Relaxed structures: ScNbP

Films of ScNbP were cut with (001), (010) or (110) faces. Each has the bulk's composition, and bare surfaces. Indices refer to the conventional cell of the ordered crystal (Pnma). The in-plane lattice was held at the bulk's, and all atoms relaxed.

The (001) surface of ScNbP (Pnma), 12.3 Å film, relaxed in PBEsol (Quantum ESPRESSO):
18
Lattice="6.8466 0 0 0 3.5418 0 0 0 23.9192" pbc="T T F"
Sc 3.203 2.656 6.637
P 5.095 0.885 6.871
Nb 0.877 0.885 7.335
Nb 5.953 2.656 8.364
P 1.672 2.656 8.961
Sc 3.672 0.885 9.246
Sc 0.281 0.885 10.578
P 5.093 2.656 10.815
Nb 2.501 2.656 11.478
Nb 4.346 0.885 12.441
P 1.754 0.885 13.105
Sc 6.565 2.656 13.341
Sc 3.174 2.656 14.673
P 5.174 0.885 14.958
Nb 0.893 0.885 15.555
Nb 5.97 2.656 16.584
P 1.752 2.656 17.048
Sc 3.644 0.885 17.282

The (010) surface of ScNbP (Pnma), 10.6 Å film, relaxed in PBEsol (Quantum ESPRESSO):
36
Lattice="8.2089 0 0 0 6.8466 0 0 0 21.8605" pbc="T T F"
Nb 3.501 0.744 6.547
Nb 0.603 4.167 6.547
Sc 6.853 0.387 6.571
P 1.181 1.734 6.553
Sc 5.461 3.81 6.571
P 2.924 5.157 6.553
P 5.189 1.699 8.192
P 7.124 5.123 8.192
Nb 7.709 2.504 8.294
Sc 2.736 3.162 8.296
Nb 4.604 5.927 8.294
Sc 1.368 6.586 8.296
Sc 6.847 0.271 10.032
Nb 3.623 0.913 10.037
Sc 5.466 3.695 10.032
Nb 0.482 4.337 10.037
P 1.15 1.753 10.075
P 2.955 5.176 10.075
P 5.254 1.671 11.786
Nb 7.727 2.51 11.823
Sc 2.743 3.152 11.829
P 7.059 5.094 11.786
Nb 4.586 5.933 11.823
Sc 1.362 6.575 11.829
Sc 6.841 0.261 13.565
Nb 3.605 0.919 13.566
Sc 5.472 3.684 13.565
Nb 0.5 4.343 13.566
P 1.084 1.724 13.669
P 3.02 5.147 13.669
P 5.285 1.689 15.307
Nb 7.606 2.679 15.314
Sc 2.748 3.036 15.29
P 7.028 5.113 15.307
Nb 4.708 6.103 15.314
Sc 1.356 6.46 15.29

The (110) surface of ScNbP (Pnma), 9.4 Å film, relaxed in PBEsol (Quantum ESPRESSO):
36
Lattice="7.7085 0 0 0 8.2089 0 0 0 22.1968" pbc="T T F"
Sc 0.002 6.843 6.704
Nb 7.373 3.658 6.995
P 2.595 7.151 7.133
P 6.582 1.155 7.204
Nb 1.908 4.561 7.53
Sc 1.393 1.306 7.906
Sc 4.771 5.531 8.096
Nb 4.335 0.421 8.22
P 3.466 2.851 8.693
P 7.4 5.296 8.803
Nb 6.701 7.73 9.19
Sc 6.112 2.735 9.425
Sc 1.78 6.844 9.654
Nb 1.208 3.624 9.927
P 4.387 7.088 10.266
P 0.474 1.168 10.377
Nb 3.669 4.565 10.622
Sc 3.121 1.352 10.914
Sc 6.431 5.456 11.282
Nb 5.884 0.461 11.574
P 1.37 5.272 11.82
P 5.166 2.983 11.931
Nb 0.636 7.729 12.269
Sc 0.064 2.739 12.542
Sc 3.441 6.84 12.771
Nb 2.852 3.626 13.007
P 2.153 1.192 13.393
P 6.087 6.955 13.504
Nb 5.218 4.526 13.977
Sc 4.782 1.427 14.101
Sc 0.451 5.41 14.291
Nb 7.644 0.457 14.667
P 2.971 5.26 14.993
P 6.958 3.046 15.064
Nb 2.18 7.763 15.201
Sc 1.842 2.738 15.493
